Relaxed structures: SrPdAuGa2

In SrPdAuGa2, one Pd atom in 6 was replaced by Cu, Cd or Pt. All runs used one cell of 30 atoms, in which the atoms and the lattice relaxed.

SrPdAuGa2 (Cmme), relaxed in PBEsol:
{"group": "Cmme", "cell": {"a": 6.178, "b": 6.191, "c": 10.563}, "sites": [["Au", "4g", 0, 0.25, 0.6388], ["Ga", "4b", 0.25, 0, 0.5], ["Ga", "4g", 0, 0.25, 0.8835], ["Pd", "4a", 0.25, 0, 0], ["Sr", "4g", 0, 0.25, 0.2459]]}

Cu substituting for Pd in SrPdAuGa2 (Cmme), 1 in 6, relaxed in PBEsol:
{"group": "C222", "cell": {"a": 6.269, "b": 18.889, "c": 10.217}, "sites": [["Au", "4k", 0.25, 0.25, 0.635], ["Au", "8l", 0.2497, 0.083, 0.3619], ["Cu", "2a", 0, 0, 0], ["Ga", "2c", 0, 0.5, 0.5], ["Ga", "2d", 0, 0, 0.5], ["Ga", "4h", 0, 0.166, 0.5], ["Ga", "4h", 0, 0.3343, 0.5], ["Ga", "4k", 0.25, 0.25, 0.8862], ["Ga", "8l", 0.2416, 0.0818, 0.1092], ["Pd", "2b", 0, 0.5, 0], ["Pd", "4g", 0, 0.1694, 0], ["Pd", "4g", 0, 0.3351, 0], ["Sr", "4k", 0.25, 0.25, 0.2437], ["Sr", "8l", 0.2483, 0.4168, 0.7573]]}

Cu substituting for Pd in SrPdAuGa2 (Cmme), 1 in 6, relaxed in r2SCAN:
{"group": "C222", "cell": {"a": 6.322, "b": 19.032, "c": 10.272}, "sites": [["Au", "4k", 0.25, 0.25, 0.6355], ["Au", "8l", 0.2497, 0.0831, 0.3628], ["Cu", "2a", 0, 0, 0], ["Ga", "2c", 0, 0.5, 0.5], ["Ga", "2d", 0, 0, 0.5], ["Ga", "4h", 0, 0.1664, 0.5], ["Ga", "4h", 0, 0.3338, 0.5], ["Ga", "4k", 0.25, 0.25, 0.8881], ["Ga", "8l", 0.242, 0.0816, 0.1084], ["Pd", "2b", 0, 0.5, 0], ["Pd", "4g", 0, 0.169, 0], ["Pd", "4g", 0, 0.3353, 0], ["Sr", "4k", 0.25, 0.25, 0.2439], ["Sr", "8l", 0.2484, 0.4168, 0.7564]]}

Cu substituting for Pd in SrPdAuGa2 (Cmme), 1 in 6, relaxed in HSE06:
{"group": "C222", "cell": {"a": 6.383, "b": 19.191, "c": 10.237}, "sites": [["Au", "4k", 0.25, 0.25, 0.6342], ["Au", "8l", 0.2494, 0.0827, 0.3613], ["Cu", "2a", 0, 0, 0], ["Ga", "2c", 0, 0.5, 0.5], ["Ga", "2d", 0, 0, 0.5], ["Ga", "4h", 0, 0.1658, 0.5], ["Ga", "4h", 0, 0.3347, 0.5], ["Ga", "4k", 0.25, 0.25, 0.8882], ["Ga", "8l", 0.2446, 0.0826, 0.1056], ["Pd", "2b", 0, 0.5, 0], ["Pd", "4g", 0, 0.1697, 0], ["Pd", "4g", 0, 0.3341, 0], ["Sr", "4k", 0.25, 0.25, 0.2442], ["Sr", "8l", 0.2487, 0.4167, 0.7573]]}

Cd substituting for Pd in SrPdAuGa2 (Cmme), 1 in 6, relaxed in PBEsol:
{"group": "C222", "cell": {"a": 6.185, "b": 18.642, "c": 10.64}, "sites": [["Au", "4k", 0.25, 0.25, 0.6427], ["Au", "8l", 0.2491, 0.4154, 0.3671], ["Cd", "2a", 0, 0, 0], ["Ga", "2c", 0, 0.5, 0.5], ["Ga", "2d", 0, 0, 0.5], ["Ga", "4h", 0, 0.1694, 0.5], ["Ga", "4h", 0, 0.3306, 0.5], ["Ga", "4k", 0.25, 0.25, 0.8869], ["Ga", "8l", 0.2354, 0.4136, 0.1252], ["Pd", "2b", 0, 0.5, 0], ["Pd", "4g", 0, 0.1642, 0], ["Pd", "4g", 0, 0.3333, 0], ["Sr", "4k", 0.25, 0.25, 0.2448], ["Sr", "8l", 0.2477, 0.0843, 0.7487]]}

Cd substituting for Pd in SrPdAuGa2 (Cmme), 1 in 6, relaxed in r2SCAN:
{"group": "C222", "cell": {"a": 6.271, "b": 18.885, "c": 10.608}, "sites": [["Au", "4k", 0.25, 0.25, 0.6428], ["Au", "8l", 0.2488, 0.4151, 0.3687], ["Cd", "2a", 0, 0, 0], ["Ga", "2c", 0, 0.5, 0.5], ["Ga", "2d", 0, 0, 0.5], ["Ga", "4h", 0, 0.1699, 0.5], ["Ga", "4h", 0, 0.33, 0.5], ["Ga", "4k", 0.25, 0.25, 0.8902], ["Ga", "8l", 0.2358, 0.4139, 0.1232], ["Pd", "2b", 0, 0.5, 0], ["Pd", "4g", 0, 0.1641, 0], ["Pd", "4g", 0, 0.3336, 0], ["Sr", "4k", 0.25, 0.25, 0.2442], ["Sr", "8l", 0.248, 0.0844, 0.7485]]}

Cd substituting for Pd in SrPdAuGa2 (Cmme), 1 in 6, relaxed in HSE06:
{"group": "C222", "cell": {"a": 6.336, "b": 19.122, "c": 10.525}, "sites": [["Au", "4k", 0.25, 0.25, 0.6444], ["Au", "8l", 0.2485, 0.415, 0.3683], ["Cd", "2a", 0, 0, 0], ["Ga", "2c", 0, 0.5, 0.5], ["Ga", "2d", 0, 0, 0.5], ["Ga", "4h", 0, 0.1702, 0.5], ["Ga", "4h", 0, 0.3296, 0.5], ["Ga", "4k", 0.25, 0.25, 0.8937], ["Ga", "8l", 0.2358, 0.4141, 0.1202], ["Pd", "2b", 0, 0.5, 0], ["Pd", "4g", 0, 0.164, 0], ["Pd", "4g", 0, 0.3334, 0], ["Sr", "4k", 0.25, 0.25, 0.2431], ["Sr", "8l", 0.2482, 0.0846, 0.7494]]}

Pt substituting for Pd in SrPdAuGa2 (Cmme), 1 in 6, relaxed in PBEsol:
{"group": "C222", "cell": {"a": 6.187, "b": 18.481, "c": 10.591}, "sites": [["Au", "4k", 0.25, 0.25, 0.6392], ["Au", "8l", 0.2498, 0.4166, 0.3615], ["Ga", "2c", 0, 0.5, 0.5], ["Ga", "2d", 0, 0, 0.5], ["Ga", "4h", 0, 0.1668, 0.5], ["Ga", "4h", 0, 0.3331, 0.5], ["Ga", "4k", 0.25, 0.25, 0.8829], ["Ga", "8l", 0.2493, 0.0834, 0.1169], ["Pd", "2b", 0, 0.5, 0], ["Pd", "4g", 0, 0.1672, 0], ["Pd", "4g", 0, 0.3333, 0], ["Pt", "2a", 0, 0, 0], ["Sr", "4k", 0.25, 0.25, 0.2459], ["Sr", "8l", 0.2498, 0.083, 0.7545]]}

Pt substituting for Pd in SrPdAuGa2 (Cmme), 1 in 6, relaxed in r2SCAN:
{"group": "C222", "cell": {"a": 6.261, "b": 18.872, "c": 10.494}, "sites": [["Au", "4k", 0.25, 0.25, 0.6379], ["Au", "8l", 0.2499, 0.4166, 0.3627], ["Ga", "2c", 0, 0.5, 0.5], ["Ga", "2d", 0, 0, 0.5], ["Ga", "4h", 0, 0.1667, 0.5], ["Ga", "4h", 0, 0.3331, 0.5], ["Ga", "4k", 0.25, 0.25, 0.8859], ["Ga", "8l", 0.2484, 0.0833, 0.1134], ["Pd", "2b", 0, 0.5, 0], ["Pd", "4g", 0, 0.1677, 0], ["Pd", "4g", 0, 0.3334, 0], ["Pt", "2a", 0, 0, 0], ["Sr", "4k", 0.25, 0.25, 0.2455], ["Sr", "8l", 0.25, 0.417, 0.7548]]}

Pt substituting for Pd in SrPdAuGa2 (Cmme), 1 in 6, relaxed in HSE06:
{"group": "C222", "cell": {"a": 6.311, "b": 19.278, "c": 10.326}, "sites": [["Au", "4k", 0.25, 0.25, 0.6375], ["Au", "8l", 0.2499, 0.4165, 0.3635], ["Ga", "2c", 0, 0.5, 0.5], ["Ga", "2d", 0, 0, 0.5], ["Ga", "4h", 0, 0.1668, 0.5], ["Ga", "4h", 0, 0.3329, 0.5], ["Ga", "4k", 0.25, 0.25, 0.89], ["Ga", "8l", 0.2485, 0.0831, 0.1101], ["Pd", "2b", 0, 0.5, 0], ["Pd", "4g", 0, 0.1673, 0], ["Pd", "4g", 0, 0.3336, 0], ["Pt", "2a", 0, 0, 0], ["Sr", "4k", 0.25, 0.25, 0.2436], ["Sr", "8l", 0.2499, 0.417, 0.7562]]}
